Computed properties of Ta2Nb3C5 (C2/m)

Ta2Nb3C5 was derived from Ta2Nb3N5 (C2/m; itself made from NbN by substitution) by replacing N by C.

Method
Structure relaxed by r2SCAN in a DFT program. Relaxed separately: PBEsol and the machine-learned potential MACE-MPA-0.

Computing times, on virtual CPUs of a shared Intel Xeon (Granite Rapids) server
Method | k-points | One run
r2SCAN | 10×10×10 | 1.7 min on 4 CPUs
PBEsol | 10×10×10 | 2.9 min on 2 CPUs
MACE-MPA-0 | n/a | under 1 s on 1 CPU
One run is the wall time to compute the 10-atom cell from scratch, at fixed geometry with those k-points, plus any analysis of its bands, orbitals and charges, which differs between methods.

The formation energy's elemental references include diamond-cubic C. The density of states is a broadened average over interpolated bands, and can be 20% or more from the value at the Fermi level itself.

Structure
The crystal is monoclinic (C2/m). Its primitive cell in extended XYZ format, in Å:
10
Lattice="0 -3.1617 0 -5.2513 1.5808 0.0015 -1.43 1.5808 -6.744" pbc="T T T"
C -2.365 0 -1.363
C -4.799 1.581 -2.699
C -1.882 -1.581 -4.043
C -4.316 0 -5.379
C 0 -1.581 0
Nb -3.341 0 -3.371
Nb -2.885 1.581 -6.066
Nb -3.797 -1.581 -0.677
Ta -5.73 1.581 -4.737
Ta -0.951 -1.581 -2.005

Properties
Property | Method and value
Formation energy (eV/atom) | r2SCAN gives −0.720, PBEsol gives −0.660, MACE-MPA-0 gives −0.587
Volume per atom (Å³) | r2SCAN gives 11.20, PBEsol gives 10.99, MACE-MPA-0 gives 11.34
Bulk modulus (GPa) | MACE-MPA-0 gives 354
Density of states at E_F (states/eV per atom) | r2SCAN gives 0.32, PBEsol gives 0.33

It has no band gap in r2SCAN, and the states at the Fermi level are mainly Nb d, Ta d and C p.

Stability
At 0 K, MACE-MPA-0 finds no imaginary vibration in a supercell of 80 atoms.